Relaxed structures: Hf3TiN4

One point defect at a time was put into Hf3TiN4: N vacancy (site 4 of 5); Hf vacancy (site 3 of 4). The perfect cell has 48 atoms. Its lattice was held, and the atoms relaxed.

A neutral N vacancy (site 4 of 5) in Hf3TiN4 (C2/m), 48-atom cell, relaxed in r2SCAN:
47
Lattice="-4.9994 -6.7081 0.0005 -4.9994 6.7081 0.0005 4.0002 0 -7.9854" pbc="T T T"
N -0.991 -4.463 -7.98
Hf -0.992 -2.215 -7.962
Hf -0.992 2.215 -7.962
N -0.991 4.463 -7.98
Ti 1.041 0 -7.058
N 1.009 -2.258 -7.032
Ti -3.933 -2.209 -7.028
N -3.996 0 -7.01
Ti -3.933 2.209 -7.028
N 1.009 2.258 -7.032
Hf -2.036 -4.481 -6.033
N -2.022 -2.258 -6.015
Hf -2.019 0 -6.036
N 3.01 0 -6.011
N -2.022 2.258 -6.015
Hf -2.036 4.481 -6.033
N -5.002 -2.236 -4.995
Hf 0.013 -2.231 -5.026
Hf -4.981 0 -5.032
N -5.002 2.236 -4.995
Hf 0.013 2.231 -5.026
N -2.983 -4.448 -3.988
Hf -2.972 -2.228 -4.006
N -3.037 0 -3.981
Hf 1.985 0 -3.997
Hf -2.972 2.228 -4.006
N -2.983 4.448 -3.988
N -6.003 0 -2.979
Hf -1.001 0 -2.975
N -1.017 -2.259 -2.941
Hf -6.032 -2.236 -2.95
Hf -6.032 2.236 -2.95
N -1.017 2.259 -2.941
Hf -3.999 -4.495 -1.969
N -3.992 -2.245 -1.988
N -3.992 2.245 -1.988
Hf -3.999 4.495 -1.969
N -8.964 0 -1.937
Hf -3.973 0 -1.941
N -7.002 -2.249 -0.975
Ti -2.033 -2.18 -0.956
N -1.997 0 -0.98
N -7.002 2.249 -0.975
Ti -2.033 2.18 -0.956
Ti -7.035 0 -0.946
N -5.013 0 -0.023
Hf -0.017 0 -0.008

A neutral N vacancy (site 4 of 5) in Hf3TiN4 (C2/m), 48-atom cell, relaxed in PBEsol:
47
Lattice="-4.9686 -6.6726 0 -4.9686 6.6726 0 3.9749 0 -7.9375" pbc="T T T"
N -0.986 -4.44 -7.932
Hf -0.99 -2.208 -7.922
Hf -0.99 2.208 -7.922
N -0.986 4.44 -7.932
Ti 1.055 0 -7.06
Ti -3.919 -2.232 -6.975
N 1.003 -2.223 -6.99
N -3.963 0 -6.978
Ti -3.919 2.232 -6.975
N 1.003 2.223 -6.99
Hf -2.018 -4.451 -5.994
N -2.011 -2.232 -5.976
Hf -2.026 0 -6.011
N 2.96 0 -5.976
N -2.011 2.232 -5.976
Hf -2.018 4.451 -5.994
Hf 0.009 -2.254 -4.996
N -4.967 -2.222 -4.98
Hf -4.959 0 -4.996
N -4.967 2.222 -4.98
Hf 0.009 2.254 -4.996
N -2.978 -4.439 -3.969
Hf -2.962 -2.223 -3.978
Hf -7.939 0 -3.957
N -2.997 0 -3.966
Hf -2.962 2.223 -3.978
N -2.978 4.439 -3.969
N -5.975 0 -2.95
Hf -5.991 -2.231 -2.938
N -1.007 -2.231 -2.928
Hf -1.016 0 -2.916
Hf -5.991 2.231 -2.938
N -1.007 2.231 -2.928
Hf -3.969 -4.464 -1.954
N -3.957 -2.233 -1.97
N -3.957 2.233 -1.97
Hf -3.969 4.464 -1.954
N -8.911 0 -1.941
Hf -3.964 0 -1.941
N -6.963 -2.234 -0.958
Ti -2.015 -2.187 -0.956
Ti -6.982 0 -0.96
N -1.987 0 -0.968
N -6.963 2.234 -0.958
Ti -2.015 2.187 -0.956
N -4.973 0 -0.007
Hf 0 0 -0.001

A neutral Hf vacancy (site 3 of 4) in Hf3TiN4 (C2/m), 48-atom cell, relaxed in r2SCAN:
{"group": "C2/m", "cell": {"a": 9.999, "b": 13.416, "c": 8.931, "beta": 116.61}, "sites": [["Hf", "2c", 0, 0, 0.5], ["Hf", "4g", 0, 0.3387, 0], ["Hf", "4h", 0, 0.3353, 0.5], ["Hf", "4i", 0.0039, 0.5, 0.249], ["Hf", "4i", 0.2435, 0, 0.3575], ["Hf", "8j", 0.0036, 0.1622, 0.7673], ["Hf", "8j", 0.2487, 0.1653, 0.6312], ["N", "2b", 0, 0.5, 0], ["N", "2d", 0, 0.5, 0.5], ["N", "4g", 0, 0.1732, 0], ["N", "4h", 0, 0.1669, 0.5], ["N", "4i", 0.0024, 0, 0.747], ["N", "4i", 0.2471, 0, 0.6241], ["N", "4i", 0.2472, 0.5, 0.8773], ["N", "8j", 0.0016, 0.3309, 0.7518], ["N", "8j", 0.2486, 0.1675, 0.3724], ["N", "8j", 0.2498, 0.1673, 0.8776], ["Ti", "4i", 0.2421, 0, 0.8869], ["Ti", "8j", 0.249, 0.156, 0.1171]]}

A neutral Hf vacancy (site 3 of 4) in Hf3TiN4 (C2/m), 48-atom cell, relaxed in PBEsol:
{"group": "C2/m", "cell": {"a": 9.937, "b": 13.345, "c": 8.877, "beta": 116.6}, "sites": [["Hf", "2c", 0, 0, 0.5], ["Hf", "4g", 0, 0.3379, 0], ["Hf", "4h", 0, 0.3348, 0.5], ["Hf", "4i", 0.003, 0.5, 0.2488], ["Hf", "4i", 0.2429, 0, 0.3586], ["Hf", "8j", 0.0035, 0.1627, 0.765], ["Hf", "8j", 0.2492, 0.1655, 0.6304], ["N", "2b", 0, 0.5, 0], ["N", "2d", 0, 0.5, 0.5], ["N", "4g", 0, 0.172, 0], ["N", "4h", 0, 0.1668, 0.5], ["N", "4i", 0.004, 0, 0.7499], ["N", "4i", 0.2475, 0, 0.6253], ["N", "4i", 0.2487, 0.5, 0.8792], ["N", "8j", 0.0034, 0.3315, 0.7528], ["N", "8j", 0.2488, 0.1673, 0.3711], ["N", "8j", 0.2498, 0.3329, 0.1209], ["Ti", "4i", 0.2424, 0, 0.8845], ["Ti", "8j", 0.2481, 0.1569, 0.1176]]}
